Crystal record: CaPb4S5 (Immm)

CaPb4S5 was built from MgPb4S5 (Immm; itself made from PbS by substitution) by replacing Mg by Ca.

Our DFT code relaxed the cell in r2SCAN, with our DFT code's soft PAW datasets, plane waves to 500 eV, Gaussian smearing of 0.1 eV. That geometry also served for the hybrid HSE06 (our DFT code).

Computing times, on virtual CPUs of a shared AMD EPYC server
Method | k-points | One run
r2SCAN (our DFT code) | 7×7×7 | 98 s on 1 CPU
r2SCAN (GPAW) | 7×7×7 | not given
HSE06 (our DFT code) | 4×4×4 | 74 s on 2 CPUs
One run is the wall time to compute the 10-atom cell from scratch, at fixed geometry with those k-points, plus any analysis of its bands, orbitals and charges, which differs between methods.

Spin-orbit coupling is left out of the properties listed below, though the crystal holds Pb. The formation energy's elemental references include the S8 molecule.

The crystal is orthorhombic (Immm). Its primitive cell in JSON:
{"lattice_angstrom": [[-4.1786, 0.0, 0.0], [0.0, 5.9281, 0.0], [2.0893, -2.9641, -10.5093]], "species": ["Ca", "S", "S", "S", "S", "S", "Pb", "Pb", "Pb", "Pb"], "fractional": [[0.0, 0.0, 0.0], [0.0, 0.5, 0.0], [0.4066, 0.9066, 0.8131], [0.7982, 0.2982, 0.5965], [0.2018, 0.7018, 0.4035], [0.5934, 0.0934, 0.1869], [0.4011, 0.4011, 0.8022], [0.8013, 0.8013, 0.6026], [0.1987, 0.1987, 0.3974], [0.5989, 0.5989, 0.1978]]}

Property | Method and value
Band gap (eV) | r2SCAN gives 1.12, HSE06 gives 1.32
Formation energy (eV/atom) | r2SCAN gives −1.040
Volume per atom (Å³) | r2SCAN gives 26.03

In r2SCAN the gap is indirect; the valence edge is mainly S p and Pb s. PBEsol in our DFT code disagrees on the band gap, giving 0.69 eV.

At 0 K, PBEsol in our DFT code finds no imaginary vibration at the zone centre.